K2MgGeO4 (I-4)

K2MgGeO4 was modelled from K2CdGeO4 (I-4) by replacing Cd by Mg.

r2SCAN: meta-GGA DFT (our DFT code), gave the structure
HSE06: hybrid DFT (VASP), at the r2SCAN geometry
PBEsol: plane-wave DFT (our DFT code), relaxed for itself
SevenNet-l3i5: machine-learned potential, relaxed for itself

Computing times, on virtual CPUs of a shared AMD EPYC server
Method | k-points | One run
r2SCAN (our DFT code) | 6×6×6 | 46 s on 1 CPU
PBEsol (our DFT code) | 6×6×6 | 27 s on 1 CPU
r2SCAN+D3(BJ) (our DFT code) | 6×6×6 | 24 s on 1 CPU
HSE06 (VASP) | 3×3×3 | not given
DD-r2SCANH (our DFT code) | 3×3×3 | 47 s on 1 CPU
HSE06+BSE (VASP) | 5×5×5 | not given
SevenNet-l3i5 | n/a | under 1 s on 1 CPU
One run is the wall time to compute the 8-atom cell from scratch, at fixed geometry with those k-points, plus any analysis of its bands, orbitals and charges, which differs between methods. One run of DD-r2SCANH (our DFT code) leaves out the run for its permittivity. The time of a method with +BSE in its name includes its semilocal bands and screening, but not the run whose gap it borrows.

Band gap (eV): r2SCAN gives 4.38, HSE06 gives 5.44, PBEsol gives 3.62
Formation energy (eV/atom): r2SCAN gives −2.200, PBEsol gives −2.052, SevenNet-l3i5 gives −2.025
Volume per atom (Å³): r2SCAN gives 15.43, PBEsol gives 15.42, SevenNet-l3i5 gives 16.17
Mean static permittivity: r2SCAN gives 8.2, PBEsol gives 8.9
Bulk modulus (GPa): PBEsol gives 57, SevenNet-l3i5 gives 55
Harmonic-mean electron mass (m_e): r2SCAN gives 0.422, PBEsol gives 0.410

In r2SCAN the gap is direct; the valence edge is mainly O p; the conduction edge is mainly K s and O s. The hybrid DD-r2SCANH in our DFT code disagrees on the band gap, giving 7.66 eV. Excitons were added by the Bethe-Salpeter equation (HSE06+BSE, in VASP), on r2SCAN bands moved rigidly to the gap of HSE06. In tests, such excitons' binding energies lay 10 to 90% above those of published calculations. The ions are held still. In a polar crystal their screening weakens the real binding, at times severalfold if it is well under 1 eV. The equation's k-mesh and limited bands can put its refractive index 5% off, or 10% near the absorption edge. HSE06's gap is often 1 to 3 eV too narrow in a wide-gap crystal, and about 1 eV in a thin film, which puts the excitons too low by as much, and an index up to 15% too high. In HSE06+BSE, the lowest direct exciton's binding energy is 1.09 eV and the mean refractive index at 589 nm is 1.75. The binding energy counts from the smallest direct gap, and that exciton is dark or weak. The cohesive energies that follow leave out zero-point motion and spin-orbit coupling. Auxiliary-field quantum Monte Carlo (AFQMC, in our DFT code with VASP) gives a cohesive energy of 4.55 ± 0.07 eV/atom at the r2SCAN geometry, while PBEsol gives 4.71, r2SCAN gives 4.51, Hartree-Fock gives 2.86 and the RPA on Hartree-Fock's orbitals gives 4.20.

At 0 K, r2SCAN finds no imaginary vibration at the zone centre, though SevenNet-l3i5 finds it unstable, with imaginary vibration in a supercell of 64 atoms (down to 31i cm⁻¹).

The crystal is tetragonal (I-4). Its primitive cell in POSCAR format:
K2MgGeO4
1.0
-2.8331 2.8331 3.8453
2.8331 -2.8331 3.8453
2.8331 2.8331 -3.8453
O K Ge Mg
4 2 1 1
Direct
0.6448 0.2493 0.1458
0.501 0.3552 0.6045
0.1035 0.499 0.8542
0.7507 0.8965 0.3955
0 0 0
0.25 0.75 0.5
0.75 0.25 0.5
0.5 0.5 0

K has 4 O at 2.67 to 2.79 Å; Mg has 4 O at 1.95 Å; Ge has 4 O at 1.76 Å.